Relaxed structures: Zr3Sb4

In Zr3Sb4, every Zr atom was replaced by Ti, Hf or Ta. Each began in the structure of Zr3Sb4, and the atoms and the lattice relaxed within its symmetry.

Zr3Sb4 (I4/mmm), relaxed in PBEsol (VASP):
{"group": "I4/mmm", "cell": {"a": 3.805, "c": 21.842}, "sites": [["Sb", "4e", 0, 0, 0.1547], ["Sb", "4e", 0, 0, 0.432], ["Zr", "2a", 0, 0, 0], ["Zr", "4e", 0, 0, 0.2919]]}

Ti3Sb4 (I4/mmm), relaxed in r2SCAN (VASP):
{"group": "I4/mmm", "cell": {"a": 3.676, "c": 21.949}, "sites": [["Sb", "4e", 0, 0, 0.1644], ["Sb", "4e", 0, 0, 0.4326], ["Ti", "2a", 0, 0, 0], ["Ti", "4e", 0, 0, 0.2929]]}

Ti3Sb4 (I4/mmm), relaxed in PBEsol (VASP):
{"group": "I4/mmm", "cell": {"a": 3.626, "c": 21.441}, "sites": [["Sb", "4e", 0, 0, 0.1604], ["Sb", "4e", 0, 0, 0.4314], ["Ti", "2a", 0, 0, 0], ["Ti", "4e", 0, 0, 0.2911]]}

Hf3Sb4 (I4/mmm), relaxed in PBEsol (VASP):
{"group": "I4/mmm", "cell": {"a": 3.761, "c": 21.925}, "sites": [["Hf", "2a", 0, 0, 0], ["Hf", "4e", 0, 0, 0.2914], ["Sb", "4e", 0, 0, 0.1556], ["Sb", "4e", 0, 0, 0.4317]]}

Ta3Sb4 (I4/mmm), relaxed in PBEsol (VASP):
{"group": "I4/mmm", "cell": {"a": 3.583, "c": 22.187}, "sites": [["Sb", "4e", 0, 0, 0.1566], ["Sb", "4e", 0, 0, 0.4317], ["Ta", "2a", 0, 0, 0], ["Ta", "4e", 0, 0, 0.2907]]}

Ta3Sb4 (I4/mmm), held on the lattice of Zr3Sb4, relaxed in r2SCAN (VASP):
{"group": "I4/mmm", "cell": {"a": 3.855, "c": 22.423}, "sites": [["Sb", "4e", 0, 0, 0.1607], ["Sb", "4e", 0, 0, 0.4322], ["Ta", "2a", 0, 0, 0], ["Ta", "4e", 0, 0, 0.2926]]}

Ta3Sb4 (I4/mmm), held on the lattice of Zr3Sb4, relaxed in PBEsol (VASP):
{"group": "I4/mmm", "cell": {"a": 3.805, "c": 21.841}, "sites": [["Sb", "4e", 0, 0, 0.1575], ["Sb", "4e", 0, 0, 0.4309], ["Ta", "2a", 0, 0, 0], ["Ta", "4e", 0, 0, 0.2927]]}
